Relaxed structures from a DFT study of interstitial Co in TiO2 (P42/mnm)

They can include metastable forms and reference structures, such as a clean host or a free molecule. Learned potentials proposed many of the starting structures, and made any amorphous part.

A periodic cell (CoO52Ti26, charge +3), relaxed in r2SCAN:
79
Lattice="9.1927 0 -2.9531 0 4.5963 -8.8593 4.5963 9.1927 0" pbc="T T T"
Ti 6.887 6.979 -10.37
O 10.167 12.914 -10.39
O 8.242 5.482 -10.284
O 10.118 8.33 -10.338
O 8.291 10.062 -10.339
Ti 11.521 11.417 -10.308
Ti 4.911 4.543 -8.867
Co 2.31 4.599 -8.862
O 5.999 6.043 -8.861
O 10.605 6.033 -8.86
O 1.276 6.123 -8.859
O 3.239 7.782 -8.857
O 7.823 7.805 -8.869
Ti 4.609 9.197 -8.858
O 5.98 10.615 -8.865
O 7.939 12.268 -8.863
O 12.468 12.36 -8.883
Ti 9.268 4.635 -8.843
Ti 9.213 9.175 -8.84
O 10.598 10.619 -8.84
O 3.528 5.355 -7.55
O 1.091 3.846 -7.55
O 8.319 5.492 -7.422
Ti 6.93 6.932 -7.38
O 5.543 8.326 -7.385
O 10.132 8.313 -7.378
O 3.698 10.061 -7.374
O 8.291 10.053 -7.371
O 12.93 10.074 -7.35
Ti 6.92 11.382 -7.365
Ti 11.591 11.477 -7.382
O 5.581 3.727 -7.34
Ti 2.301 7.005 -7.348
O 3.214 3.176 -5.919
O 7.818 3.195 -5.893
Ti 4.56 4.575 -5.905
Ti 9.16 4.595 -5.924
O 5.954 6.029 -5.945
O 10.588 6.026 -5.913
O 3.253 7.778 -5.909
O 7.823 7.773 -5.904
Ti 4.635 9.161 -5.905
Ti 9.247 9.205 -5.889
O 5.974 10.622 -5.909
O 10.592 10.602 -5.922
O 5.481 3.722 -4.465
Ti 6.898 6.885 -4.474
O 12.83 10.07 -4.476
Ti 2.309 2.302 -4.435
Ti 6.821 2.316 -4.433
O 0.932 3.717 -4.432
O 10.119 3.744 -4.446
O 3.687 5.49 -4.444
O 8.277 5.485 -4.438
Ti 2.32 6.908 -4.393
Ti 11.474 6.87 -4.437
O 5.529 8.308 -4.418
O 10.091 8.306 -4.393
O 8.284 10.081 -4.43
O 3.241 3.174 -2.953
O 7.811 3.179 -2.975
Ti 4.575 4.636 -2.954
Ti 9.2 4.624 -2.974
O 5.963 6.019 -2.956
O 7.803 7.765 -2.959
O 12.411 7.755 -2.955
Ti 9.139 9.163 -2.968
Ti 8.901 0.062 -2.945
O 1.407 1.432 -2.943
O 5.941 1.438 -2.933
O 10.586 5.992 -2.947
O 3.261 7.768 -2.918
Ti 4.666 9.216 -2.949
Ti 2.298 2.422 -1.494
O 5.518 3.74 -1.487
O 3.677 5.472 -1.477
Ti 6.922 6.789 -1.521
O 3.527 0.758 -1.315
O 5.687 8.44 -1.317

A periodic cell (CoO52Ti26, charge +3, atomic moments summing to 2 μB), relaxed in r2SCAN:
79
Lattice="9.1927 0 -2.9531 0 4.5963 -8.8593 4.5963 9.1927 0" pbc="T T T"
Ti 6.87 6.982 -10.38
O 10.153 12.916 -10.383
O 8.231 5.489 -10.289
O 10.11 8.332 -10.338
O 8.276 10.069 -10.337
Ti 11.508 11.411 -10.303
Co 2.295 4.604 -8.861
Ti 4.916 4.564 -8.865
Ti 9.281 4.638 -8.861
O 10.593 6.037 -8.864
O 1.274 6.117 -8.859
O 5.995 6.053 -8.86
O 3.224 7.785 -8.858
O 7.815 7.811 -8.869
Ti 4.602 9.195 -8.856
O 5.967 10.617 -8.864
O 7.914 12.285 -8.863
O 12.442 12.364 -8.88
Ti 9.214 9.178 -8.846
O 10.585 10.618 -8.841
O 1.035 3.817 -7.513
O 3.553 5.391 -7.513
O 8.305 5.497 -7.42
Ti 6.954 6.94 -7.387
O 5.527 8.329 -7.385
O 10.116 8.314 -7.378
O 3.688 10.063 -7.373
O 8.28 10.06 -7.373
O 12.916 10.08 -7.354
Ti 6.901 11.363 -7.356
Ti 11.598 11.487 -7.389
O 5.566 3.73 -7.343
Ti 11.506 6.915 -7.323
Ti 2.304 7.016 -7.33
O 3.197 3.178 -5.922
O 7.805 3.2 -5.894
Ti 4.539 4.57 -5.912
Ti 9.144 4.587 -5.935
O 5.954 6.029 -5.941
O 10.573 6.022 -5.912
O 3.235 7.791 -5.895
O 7.811 7.783 -5.904
Ti 4.628 9.158 -5.902
Ti 9.246 9.213 -5.884
O 5.967 10.614 -5.899
O 10.578 10.606 -5.921
O 5.467 3.724 -4.46
Ti 6.869 6.874 -4.502
O 12.817 10.078 -4.473
Ti 2.297 2.294 -4.429
Ti 6.79 2.314 -4.432
O 0.915 3.717 -4.435
O 10.105 3.744 -4.442
O 3.677 5.497 -4.447
O 8.269 5.49 -4.436
Ti 11.445 6.86 -4.43
O 5.514 8.308 -4.414
O 10.081 8.307 -4.396
O 8.277 10.088 -4.427
O 3.223 3.192 -2.963
O 7.801 3.188 -2.974
Ti 4.556 4.646 -2.955
Ti 9.173 4.62 -2.978
O 5.954 6.013 -2.967
O 12.387 7.756 -2.956
Ti 9.103 9.146 -2.958
Ti 8.869 0.055 -2.948
O 1.396 1.434 -2.941
O 5.945 1.441 -2.934
O 10.57 5.996 -2.945
O 3.238 7.774 -2.922
O 7.79 7.768 -2.949
Ti 4.65 9.215 -2.943
Ti 2.298 2.437 -1.508
O 5.504 3.743 -1.488
O 3.664 5.476 -1.476
Ti 6.893 6.781 -1.535
O 5.634 8.414 -1.351
O 3.555 0.797 -1.349

A periodic cell (CoO52Ti26, charge +1, atomic moments summing to 2 μB), relaxed in r2SCAN:
79
Lattice="9.1927 0 -2.9531 0 4.5963 -8.8593 4.5963 9.1927 0" pbc="T T T"
O 8.257 10.045 -10.352
O 10.151 12.906 -10.38
O 8.212 5.486 -10.28
Ti 6.853 6.967 -10.348
O 10.106 8.345 -10.308
Ti 11.501 11.419 -10.31
Ti 9.241 4.613 -8.867
O 10.577 6.015 -8.86
O 1.196 6.188 -8.854
O 3.214 7.774 -8.854
O 7.797 7.804 -8.857
Ti 4.577 9.192 -8.852
O 5.958 10.619 -8.853
O 7.98 12.199 -8.854
O 12.413 12.365 -8.864
Ti 4.85 4.529 -8.847
Co 2.286 4.593 -8.849
O 5.99 6.027 -8.847
Ti 9.17 9.207 -8.846
O 10.567 10.624 -8.839
O 0.945 3.772 -7.436
O 3.63 5.425 -7.439
O 8.286 5.497 -7.393
Ti 2.283 6.95 -7.359
Ti 6.943 6.907 -7.368
Ti 11.491 6.941 -7.356
O 5.509 8.314 -7.383
O 10.096 8.309 -7.378
O 3.681 10.069 -7.369
O 12.897 10.079 -7.367
Ti 6.89 11.456 -7.379
Ti 11.587 11.461 -7.374
O 5.563 3.722 -7.325
O 8.261 10.044 -7.35
O 3.192 3.192 -5.905
O 7.8 3.196 -5.888
Ti 4.55 4.619 -5.92
Ti 9.168 4.586 -5.909
O 5.964 6.022 -5.912
O 10.565 6.019 -5.913
O 3.208 7.793 -5.9
O 7.799 7.777 -5.888
Ti 4.647 9.16 -5.898
Ti 9.205 9.216 -5.892
O 5.978 10.598 -5.894
O 10.565 10.601 -5.91
O 12.802 10.074 -4.474
Ti 2.295 2.306 -4.427
Ti 6.784 2.338 -4.431
O 0.894 3.704 -4.426
O 5.467 3.718 -4.433
O 10.103 3.749 -4.449
O 3.674 5.503 -4.432
O 8.268 5.486 -4.42
Ti 6.894 6.861 -4.441
Ti 11.413 6.889 -4.429
O 5.497 8.292 -4.412
O 10.076 8.297 -4.405
O 8.276 10.093 -4.42
Ti 8.911 0.069 -2.952
O 3.194 3.196 -2.951
O 7.797 3.172 -2.96
O 12.371 7.768 -2.952
O 1.384 1.411 -2.94
O 5.95 1.431 -2.934
Ti 4.532 4.642 -2.942
Ti 9.19 4.579 -2.948
O 5.964 6.001 -2.947
O 10.566 5.99 -2.942
O 3.207 7.774 -2.933
O 7.786 7.78 -2.939
Ti 4.634 9.181 -2.926
Ti 9.121 9.189 -2.932
Ti 2.276 2.343 -1.472
O 5.491 3.727 -1.476
O 3.661 5.482 -1.464
Ti 6.886 6.838 -1.483
O 3.627 0.827 -1.408
O 5.54 8.369 -1.407

A periodic cell (CoO52Ti26, charge +2, atomic moments summing to 1 μB), relaxed in r2SCAN:
79
Lattice="9.1927 0 -2.9531 0 4.5963 -8.8593 4.5963 9.1927 0" pbc="T T T"
Ti 6.889 6.975 -10.369
O 10.166 12.909 -10.383
O 8.243 5.486 -10.292
O 10.122 8.329 -10.331
O 8.287 10.064 -10.345
Ti 11.519 11.42 -10.307
Co 2.31 4.6 -8.861
Ti 4.884 4.558 -8.867
Ti 9.27 4.624 -8.859
O 6.012 6.039 -8.858
O 10.602 6.024 -8.862
O 1.277 6.122 -8.86
O 3.236 7.777 -8.859
O 7.822 7.805 -8.868
Ti 4.608 9.198 -8.86
O 5.98 10.617 -8.864
O 7.94 12.271 -8.862
O 12.446 12.364 -8.876
Ti 9.204 9.19 -8.848
O 10.595 10.617 -8.843
O 1.005 3.787 -7.472
O 3.601 5.407 -7.483
O 8.313 5.494 -7.407
Ti 6.947 6.924 -7.379
O 5.535 8.32 -7.388
O 10.122 8.312 -7.382
O 3.703 10.066 -7.376
O 8.287 10.06 -7.372
O 12.927 10.08 -7.363
Ti 6.899 11.413 -7.366
Ti 11.596 11.476 -7.384
O 5.578 3.727 -7.344
Ti 11.508 6.916 -7.341
Ti 2.314 6.979 -7.347
O 3.211 3.185 -5.918
O 7.82 3.194 -5.895
Ti 4.561 4.592 -5.922
Ti 9.167 4.585 -5.92
O 5.973 6.024 -5.933
O 10.588 6.016 -5.915
O 3.237 7.791 -5.903
O 7.821 7.782 -5.901
Ti 4.64 9.158 -5.9
Ti 9.241 9.214 -5.895
O 5.992 10.603 -5.902
O 10.59 10.604 -5.922
O 5.483 3.718 -4.453
Ti 6.902 6.878 -4.475
O 12.832 10.071 -4.471
Ti 2.309 2.302 -4.432
Ti 6.814 2.319 -4.432
O 0.923 3.707 -4.435
O 10.123 3.736 -4.445
O 3.693 5.5 -4.445
O 8.287 5.485 -4.434
Ti 11.459 6.878 -4.439
O 5.524 8.298 -4.418
O 10.097 8.304 -4.409
O 8.293 10.09 -4.429
O 3.225 3.195 -2.961
O 7.814 3.18 -2.973
Ti 4.573 4.641 -2.958
Ti 9.21 4.606 -2.966
O 5.979 6.006 -2.96
O 7.807 7.774 -2.954
O 12.398 7.76 -2.957
Ti 9.138 9.174 -2.954
Ti 8.931 0.048 -2.947
O 1.409 1.42 -2.945
O 5.963 1.434 -2.939
O 10.587 5.993 -2.948
O 3.243 7.773 -2.93
Ti 4.66 9.202 -2.936
Ti 2.319 2.387 -1.498
O 5.514 3.733 -1.487
O 3.681 5.478 -1.475
Ti 6.907 6.815 -1.517
O 3.615 0.818 -1.391
O 5.616 8.391 -1.382

A periodic cell (CoO52Ti26, charge +2, atomic moments summing to 3 μB), relaxed in r2SCAN:
79
Lattice="9.1927 0 -2.9531 0 4.5963 -8.8593 4.5963 9.1927 0" pbc="T T T"
Ti 6.891 6.97 -10.368
O 8.281 10.05 -10.351
O 10.162 12.911 -10.381
O 8.248 5.483 -10.294
O 10.129 8.343 -10.325
Ti 11.518 11.424 -10.306
Co 2.31 4.6 -8.861
Ti 4.905 4.563 -8.852
Ti 9.296 4.605 -8.884
O 6.024 6.04 -8.858
O 10.609 6.025 -8.878
O 1.258 6.165 -8.86
O 3.238 7.788 -8.864
O 7.825 7.811 -8.868
Ti 4.608 9.197 -8.861
O 5.979 10.606 -8.859
O 7.959 12.228 -8.863
O 12.441 12.364 -8.877
Ti 9.223 9.184 -8.838
O 10.586 10.621 -8.842
O 0.991 3.785 -7.478
O 3.641 5.428 -7.463
O 8.314 5.502 -7.42
Ti 6.958 6.932 -7.377
Ti 2.306 7.009 -7.358
O 5.535 8.321 -7.385
O 10.125 8.307 -7.383
O 8.288 10.042 -7.355
O 3.699 10.066 -7.376
O 12.924 10.081 -7.365
Ti 6.933 11.363 -7.36
Ti 11.609 11.466 -7.381
O 5.58 3.724 -7.335
Ti 9.144 4.607 -5.953
O 3.209 3.181 -5.924
O 7.818 3.2 -5.896
Ti 4.554 4.612 -5.938
O 5.982 6.027 -5.926
O 10.581 6.019 -5.919
O 3.238 7.795 -5.899
O 7.827 7.779 -5.897
Ti 4.636 9.16 -5.9
Ti 9.265 9.192 -5.862
O 5.988 10.603 -5.898
O 10.591 10.598 -5.92
O 5.485 3.718 -4.451
O 10.121 3.755 -4.461
Ti 6.892 6.882 -4.471
O 12.828 10.075 -4.481
Ti 2.309 2.303 -4.43
Ti 6.8 2.331 -4.434
O 0.925 3.708 -4.434
O 3.692 5.497 -4.444
O 8.284 5.49 -4.433
Ti 2.325 6.913 -4.392
Ti 11.45 6.867 -4.44
O 5.525 8.301 -4.419
O 10.096 8.296 -4.396
O 8.292 10.089 -4.429
O 3.23 3.195 -2.965
O 7.823 3.177 -2.974
Ti 4.579 4.639 -2.959
Ti 9.19 4.611 -2.977
O 5.978 6.002 -2.963
O 12.384 7.758 -2.958
Ti 13.504 9.235 -2.965
O 1.411 1.423 -2.939
O 5.969 1.435 -2.938
O 10.584 5.987 -2.948
O 3.235 7.771 -2.937
O 7.8 7.773 -2.939
Ti 4.664 9.184 -2.923
Ti 9.113 9.192 -2.93
Ti 2.285 2.435 -1.504
O 5.518 3.732 -1.488
O 3.681 5.477 -1.477
Ti 6.914 6.786 -1.505
O 3.629 0.82 -1.385
O 5.576 8.369 -1.4

A periodic cell (CoO52Ti26, charge +4, atomic moments summing to 1 μB), relaxed in r2SCAN:
79
Lattice="9.1927 0 -2.9531 0 4.5963 -8.8593 4.5963 9.1927 0" pbc="T T T"
Ti 6.881 6.991 -10.374
O 10.171 12.912 -10.396
O 8.238 5.483 -10.279
O 10.118 8.331 -10.346
O 8.292 10.062 -10.33
Ti 11.528 11.405 -10.301
Ti 4.947 4.529 -8.872
Co 2.31 4.6 -8.862
O 5.979 6.049 -8.861
O 10.608 6.036 -8.861
O 1.278 6.118 -8.86
O 3.242 7.771 -8.859
O 7.826 7.801 -8.87
Ti 4.608 9.198 -8.859
O 5.974 10.622 -8.864
O 7.939 12.276 -8.863
O 12.471 12.363 -8.885
Ti 9.265 4.662 -8.822
Ti 9.227 9.156 -8.838
O 10.6 10.616 -8.841
O 1.141 3.868 -7.578
O 3.483 5.334 -7.575
O 8.315 5.493 -7.421
Ti 6.927 6.945 -7.379
O 5.547 8.333 -7.389
O 10.139 8.309 -7.378
O 8.299 10.047 -7.377
O 3.697 10.052 -7.376
O 12.929 10.074 -7.354
Ti 6.932 11.344 -7.36
Ti 11.595 11.484 -7.388
O 5.58 3.724 -7.338
Ti 2.292 7.035 -7.336
O 5.947 6.029 -5.951
O 3.214 3.17 -5.924
O 7.816 3.196 -5.893
Ti 4.566 4.555 -5.883
Ti 9.152 4.589 -5.922
O 10.587 6.024 -5.909
O 3.262 7.77 -5.906
O 7.823 7.774 -5.908
Ti 4.64 9.157 -5.912
Ti 9.257 9.208 -5.891
O 5.969 10.629 -5.91
O 10.593 10.602 -5.923
O 5.481 3.724 -4.461
Ti 6.887 6.889 -4.49
O 12.829 10.073 -4.478
Ti 2.309 2.303 -4.433
Ti 6.816 2.309 -4.428
O 0.931 3.721 -4.43
O 10.112 3.75 -4.439
O 3.687 5.482 -4.445
O 8.271 5.488 -4.438
Ti 2.33 6.905 -4.375
Ti 11.48 6.856 -4.438
O 5.53 8.316 -4.418
O 10.095 8.304 -4.393
O 8.285 10.077 -4.433
O 3.248 3.169 -2.954
O 7.809 3.182 -2.975
Ti 9.187 4.641 -2.976
O 5.955 6.027 -2.958
O 12.431 7.749 -2.954
O 7.801 7.762 -2.955
Ti 9.141 9.138 -2.991
Ti 4.655 9.239 -2.975
Ti 8.866 0.077 -2.943
O 1.405 1.435 -2.94
O 5.938 1.436 -2.93
Ti 4.572 4.643 -2.947
O 10.583 5.997 -2.946
O 3.269 7.768 -2.912
Ti 2.286 2.455 -1.503
O 5.52 3.747 -1.487
O 3.67 5.465 -1.473
Ti 6.927 6.761 -1.528
O 3.479 0.736 -1.288
O 5.732 8.464 -1.292

A periodic cell (CoO52Ti26, charge +4, atomic moments summing to 2.9 μB), relaxed in r2SCAN:
79
Lattice="9.1927 0 -2.9531 0 4.5963 -8.8593 4.5963 9.1927 0" pbc="T T T"
Ti 6.89 6.998 -10.381
O 10.162 12.906 -10.386
O 8.247 5.49 -10.288
O 10.115 8.318 -10.347
O 8.295 10.076 -10.329
Ti 11.518 11.398 -10.294
Co 2.311 4.601 -8.86
Ti 4.961 4.559 -8.868
O 10.613 6.029 -8.87
O 1.297 6.071 -8.86
O 6.003 6.057 -8.863
O 3.236 7.774 -8.857
O 7.829 7.81 -8.871
Ti 4.608 9.198 -8.86
O 5.98 10.62 -8.865
O 7.921 12.322 -8.862
O 12.455 12.362 -8.885
Ti 9.274 4.655 -8.838
Ti 9.225 9.162 -8.838
O 10.605 10.605 -8.837
O 1.079 3.823 -7.533
O 3.552 5.385 -7.52
O 8.318 5.496 -7.419
Ti 6.945 6.948 -7.383
O 5.542 8.329 -7.387
O 10.128 8.305 -7.376
O 3.7 10.055 -7.374
O 8.299 10.066 -7.38
O 12.934 10.079 -7.356
Ti 11.604 11.483 -7.389
O 5.574 3.72 -7.343
Ti 11.509 6.901 -7.31
Ti 2.325 7.046 -7.308
Ti 6.904 11.336 -7.341
O 3.203 3.177 -5.928
O 7.814 3.197 -5.894
Ti 4.561 4.572 -5.902
Ti 9.143 4.575 -5.928
O 5.967 6.028 -5.946
O 10.586 6.011 -5.909
O 3.253 7.785 -5.889
O 7.823 7.787 -5.908
Ti 4.638 9.154 -5.899
Ti 9.267 9.221 -5.886
O 5.974 10.613 -5.899
O 10.595 10.601 -5.923
O 5.475 3.718 -4.459
Ti 6.901 6.894 -4.507
O 12.836 10.078 -4.473
Ti 2.31 2.303 -4.431
Ti 6.806 2.311 -4.427
O 0.927 3.712 -4.435
O 10.111 3.73 -4.437
O 3.688 5.49 -4.448
O 8.282 5.492 -4.441
Ti 11.463 6.852 -4.434
O 5.529 8.307 -4.415
O 10.092 8.301 -4.396
O 8.29 10.085 -4.429
O 3.242 3.185 -2.964
O 7.803 3.193 -2.979
Ti 4.576 4.645 -2.96
Ti 9.188 4.635 -2.978
O 5.964 6.011 -2.974
O 12.406 7.742 -2.953
Ti 9.133 9.144 -2.975
Ti 4.659 9.223 -2.957
O 1.417 1.428 -2.935
O 5.955 1.436 -2.93
O 10.581 5.988 -2.945
O 3.249 7.769 -2.917
O 7.796 7.769 -2.947
Ti 13.448 9.24 -2.946
Ti 6.894 6.75 -1.555
Ti 2.314 2.462 -1.522
O 5.517 3.744 -1.489
O 3.675 5.47 -1.475
O 3.542 0.782 -1.331
O 5.664 8.413 -1.343

A periodic cell (CoO52Ti26, charge +5, atomic moments summing to 1.9 μB), relaxed in r2SCAN:
79
Lattice="9.1927 0 -2.9531 0 4.5963 -8.8593 4.5963 9.1927 0" pbc="T T T"
Ti 6.866 6.992 -10.372
O 10.141 12.91 -10.379
O 8.223 5.484 -10.277
O 10.094 8.319 -10.34
O 8.271 10.074 -10.319
Ti 11.497 11.397 -10.29
Co 2.287 4.6 -8.853
Ti 4.93 4.562 -8.863
O 10.589 6.034 -8.857
O 1.273 6.077 -8.852
O 5.976 6.062 -8.853
O 7.808 7.81 -8.863
O 5.954 10.612 -8.856
O 7.898 12.316 -8.854
O 12.439 12.362 -8.875
Ti 9.256 4.674 -8.821
O 3.218 7.781 -8.85
Ti 4.59 9.196 -8.85
Ti 9.22 9.159 -8.831
O 10.583 10.607 -8.827
O 1.1 3.849 -7.57
O 3.476 5.355 -7.571
O 8.302 5.498 -7.414
Ti 6.927 6.954 -7.377
O 5.525 8.332 -7.378
O 10.113 8.305 -7.368
O 3.675 10.053 -7.366
O 8.275 10.06 -7.373
Ti 11.578 11.5 -7.382
O 5.552 3.72 -7.335
Ti 11.504 6.906 -7.305
Ti 2.289 7.043 -7.312
O 12.91 10.076 -7.341
Ti 6.895 11.336 -7.345
O 3.187 3.171 -5.917
O 7.794 3.201 -5.887
Ti 4.543 4.546 -5.878
Ti 9.128 4.577 -5.914
O 5.933 6.03 -5.944
O 10.568 6.014 -5.903
O 3.243 7.776 -5.892
O 7.796 7.782 -5.896
Ti 4.619 9.154 -5.899
Ti 9.239 9.216 -5.886
O 5.946 10.623 -5.898
O 10.57 10.595 -5.912
O 5.455 3.719 -4.457
Ti 6.857 6.882 -4.499
O 12.813 10.076 -4.463
Ti 2.287 2.295 -4.421
Ti 6.788 2.293 -4.42
O 0.905 3.714 -4.423
O 10.089 3.736 -4.426
O 3.665 5.482 -4.441
O 8.251 5.49 -4.431
Ti 11.441 6.842 -4.424
O 5.507 8.314 -4.405
O 10.063 8.297 -4.384
O 8.264 10.082 -4.422
O 7.782 3.19 -2.972
Ti 9.144 4.636 -2.97
O 5.928 6.019 -2.953
Ti 9.109 9.117 -2.976
Ti 4.627 9.239 -2.963
O 1.387 1.432 -2.929
O 5.927 1.434 -2.922
O 3.225 3.173 -2.949
Ti 4.548 4.643 -2.942
O 10.557 5.987 -2.936
O 12.388 7.736 -2.945
O 3.24 7.765 -2.902
O 7.776 7.763 -2.941
Ti 13.434 9.237 -2.933
Ti 2.279 2.462 -1.5
O 5.497 3.744 -1.48
O 3.647 5.464 -1.467
Ti 6.884 6.754 -1.537
O 3.474 0.755 -1.276
O 5.693 8.441 -1.278

A periodic cell (CoO52Ti26, charge +5, atomic moments summing to 3.8 μB), relaxed in r2SCAN:
79
Lattice="9.1927 0 -2.9531 0 4.5963 -8.8593 4.5963 9.1927 0" pbc="T T T"
Ti 6.878 7 -10.379
O 10.131 12.898 -10.367
O 8.234 5.496 -10.291
O 10.095 8.306 -10.337
O 8.269 10.086 -10.322
Ti 11.485 11.39 -10.281
Co 2.288 4.6 -8.852
Ti 4.954 4.601 -8.86
O 1.301 6.031 -8.852
O 10.596 6.028 -8.863
O 6.011 6.072 -8.855
O 7.811 7.821 -8.864
Ti 4.588 9.197 -8.851
O 5.965 10.61 -8.857
O 7.87 12.361 -8.853
O 12.424 12.365 -8.877
Ti 9.268 4.653 -8.849
O 3.207 7.784 -8.848
Ti 9.21 9.171 -8.831
O 10.583 10.596 -8.821
O 1.021 3.805 -7.521
O 3.559 5.4 -7.518
O 8.306 5.503 -7.414
Ti 6.945 6.955 -7.378
O 5.522 8.329 -7.376
O 10.101 8.302 -7.367
O 3.676 10.055 -7.363
O 8.274 10.076 -7.373
Ti 11.589 11.496 -7.384
O 5.548 3.714 -7.342
Ti 11.49 6.904 -7.292
Ti 2.32 7.042 -7.288
O 12.912 10.083 -7.341
Ti 6.865 11.334 -7.325
O 3.176 3.177 -5.921
O 7.789 3.202 -5.885
Ti 4.533 4.569 -5.905
Ti 9.119 4.571 -5.923
O 5.953 6.026 -5.939
O 10.563 6.002 -5.903
O 3.232 7.792 -5.873
O 7.801 7.794 -5.895
Ti 4.619 9.15 -5.889
Ti 9.247 9.222 -5.876
O 5.953 10.605 -5.884
O 10.575 10.594 -5.914
O 5.452 3.713 -4.458
Ti 6.872 6.887 -4.51
O 12.817 10.082 -4.457
Ti 2.287 2.297 -4.421
Ti 6.775 2.298 -4.417
O 0.898 3.705 -4.428
O 10.091 3.719 -4.426
O 3.668 5.491 -4.446
O 8.263 5.493 -4.432
Ti 11.422 6.84 -4.422
O 5.504 8.304 -4.4
O 10.059 8.293 -4.385
O 8.272 10.091 -4.418
O 3.218 3.191 -2.963
O 7.781 3.2 -2.977
Ti 4.55 4.646 -2.955
Ti 9.155 4.623 -2.97
O 5.939 6.003 -2.973
O 1.399 1.426 -2.925
O 5.941 1.431 -2.921
O 10.553 5.975 -2.935
O 12.354 7.724 -2.944
O 3.219 7.769 -2.907
O 7.769 7.769 -2.935
Ti 9.096 9.14 -2.949
Ti 4.636 9.221 -2.938
Ti 13.41 9.196 -2.939
Ti 6.854 6.754 -1.56
Ti 2.31 2.463 -1.519
O 5.495 3.741 -1.483
O 3.65 5.468 -1.47
O 3.554 0.799 -1.325
O 5.612 8.395 -1.328
